Relaxed structures: Cu3Sn

In Cu3Sn, a fraction x of the Sn atoms was replaced by Al. Every composition used one cell of 16 atoms with 4 of these sites, and the atoms and the lattice relaxed.

Cu3Sn (P63/mmc), relaxed in PBEsol (GPAW):
{"group": "P6_3/mmc", "cell": {"a": 5.511, "c": 4.233}, "sites": [["Cu", "6h", 0.1558, 0.3116, 0.75], ["Sn", "2c", "1/3", "2/3", 0.25]]}

Cu12AlSn3 (P-6m2), relaxed in PBEsol (GPAW):
{"group": "P-6m2", "cell": {"a": 5.395, "c": 8.543}, "sites": [["Al", "1a", 0, 0, 0], ["Cu", "3j", 0.5088, 0.0176, 0], ["Cu", "3k", 0.5104, 0.0209, 0.5], ["Cu", "6n", 0.3427, 0.1713, 0.2433], ["Sn", "1b", 0, 0, 0.5], ["Sn", "2h", "1/3", "2/3", 0.2489]]}

Cu6AlSn (P-6m2), relaxed in PBEsol (GPAW):
{"group": "P-6m2", "cell": {"a": 5.311, "c": 4.259}, "sites": [["Al", "1a", 0, 0, 0], ["Cu", "3j", 0.5088, 0.0176, 0], ["Cu", "3k", 0.3344, 0.1672, 0.5], ["Sn", "1d", "1/3", "2/3", 0.5]]}

Cu12Al3Sn (P-6m2), relaxed in PBEsol (GPAW):
{"group": "P-6m2", "cell": {"a": 5.24, "c": 8.449}, "sites": [["Al", "1e", "2/3", "1/3", 0], ["Al", "2h", "1/3", "2/3", 0.2471], ["Cu", "3j", 0.1663, 0.3326, 0], ["Cu", "3k", 0.1652, 0.3305, 0.5], ["Cu", "6n", 0.3246, 0.1623, 0.2426], ["Sn", "1f", "2/3", "1/3", 0.5]]}

Cu3Al (P63/mmc), relaxed in r2SCAN (VASP):
{"group": "P6_3/mmc", "cell": {"a": 5.161, "c": 4.183}, "sites": [["Al", "2c", "1/3", "2/3", 0.25], ["Cu", "6h", 0.1654, 0.3309, 0.75]]}

Cu3Al (P63/mmc), relaxed in PBEsol (GPAW):
{"group": "P6_3/mmc", "cell": {"a": 5.165, "c": 4.183}, "sites": [["Al", "2c", "1/3", "2/3", 0.25], ["Cu", "6h", 0.1652, 0.3304, 0.75]]}
